TaNb (Fd-3m)

The starting structure is a calculated one from the Open Quantum Materials Database.

How was it computed?
Our DFT code relaxed the cell in r2SCAN, with our DFT code's soft PAW datasets, plane waves to 500 eV, Gaussian smearing of 0.1 eV. A copy was also relaxed with the hybrid HSE06 (our DFT code).

Computing times, on virtual CPUs of a shared AMD EPYC server
Method | k-points | One run
r2SCAN (our DFT code) | 9×9×9 | 18 s on 1 CPU
r2SCAN+rVV10 (VASP) | 9×9×9 | not given
MS0 (VASP) | 9×9×9 | not given
HSE06 (our DFT code) | 7×7×7 | 46 s on 2 CPUs
HSE12s (our DFT code) | 7×7×7 | 49 s on 2 CPUs
RPA@r2SCAN (VASP) | n/a | not given
PBEsol+DMFT (w2dynamics) | 16×16×16 | not given
One run is the wall time to compute the 4-atom cell from scratch, at fixed geometry with those k-points, plus any analysis of its bands, orbitals and charges, which differs between methods. The RPA's time for a cell covers about twenty starts of its program, on the primitive cell and several k-meshes, which count as one run. DMFT's k-points and times are for primitive cells, which can have fewer atoms, and one run covers its bands and all the iterations of its loop.

The plasma energy is the unscreened one, from the bands' slopes on the Fermi surface, which was sampled on a fine grid of its own, and not on the k-mesh. It is not the plasmon's energy, which is shifted by transitions between bands. Among metals that have been measured, Drude fits to optical data mostly come within 10% of such values for simple and noble metals. They are up to about 40% lower for transition metals and their compounds, and lower still for strongly correlated ones. Spin-orbit coupling can matter with Ta: in tests on metals with 5d elements, it lowered the plasma energy by 5% typically and 17% at most. The resistivity is only the part that phonons cause in a perfect, ordered crystal, by the Boltzmann equation with harmonic phonons and no thermal expansion. ABINIT's is scaled to our DFT code's PBEsol plasma energy. In tests, half of 74 compounds measured 1.1 to 2 times r2SCAN's value, or 1.2 to 2.1 times PBEsol's, in part from their defects. A quarter measured more, carbides often several times as much, and a few about a third less than was computed. Spin-orbit coupling is left out, and can matter with Ta: in tests with Ta, W, Re, Ir and Pt, leaving it out put the resistivity 4 to 36% low. With a mean free path under about 3 nm a real metal's resistivity begins to saturate. That is left out, and may be why PBEsol puts titanium's and vanadium's about 25% high. Vanadium's is 60% high in r2SCAN, which makes its coupling too strong. HSE06 tends to make a metal's bands too wide and its moments too large, so a GGA is often nearer to measurement.

Where are the atoms?
The crystal is cubic (Fd-3m). Its primitive cell in JSON:
{"lattice_angstrom": [[0.0, 3.3033, 3.3033], [3.3033, 0.0, 3.3033], [3.3033, 3.3033, 0.0]], "species": ["Nb", "Nb", "Ta", "Ta"], "fractional": [[0.0, 0.0, 0.0], [0.25, 0.25, 0.25], [0.75, 0.75, 0.75], [0.5, 0.5, 0.5]]}

What does the calculation predict?
Method | Formation energy (eV/atom) | Volume per atom (Å³) | Resistivity from phonons at 300 K (mean over directions), in μΩ cm | Drude plasma energy (mean over directions), in eV
r2SCAN | 0.005 | 18.02 | 16.66 | 8.90
HSE06 | 0.000 | 18.04 | n/a | n/a

It has no band gap in r2SCAN, and the states at the Fermi level are mainly Ta d and Nb d. It has none in HSE06 or HSE12s either. Dynamical mean-field theory (PBEsol+DMFT in w2dynamics; U = 3 eV and J = 0.48 eV on Nb d) describes the paramagnet at 600 K. Such results depend on U and J. The paramagnet is a Fermi liquid. It has a mass enhancement of 1.1 and no large unscreened d moment.

What has been measured?
A sample of this composition has been made, with a cell that fits Im-3m (quoted by Pechin, 1958).

What is known of its stability?
At 0 K, r2SCAN finds no imaginary vibration in a supercell of 256 atoms. The RPA's numerical error is about 5 meV per atom in a crystal with a clear gap and 15 in one without, or at times three times that, so it doesn't resolve smaller differences. In RPA@r2SCAN (VASP), at the r2SCAN geometry, this crystal's formation energy from the elements is −0.007 eV/atom.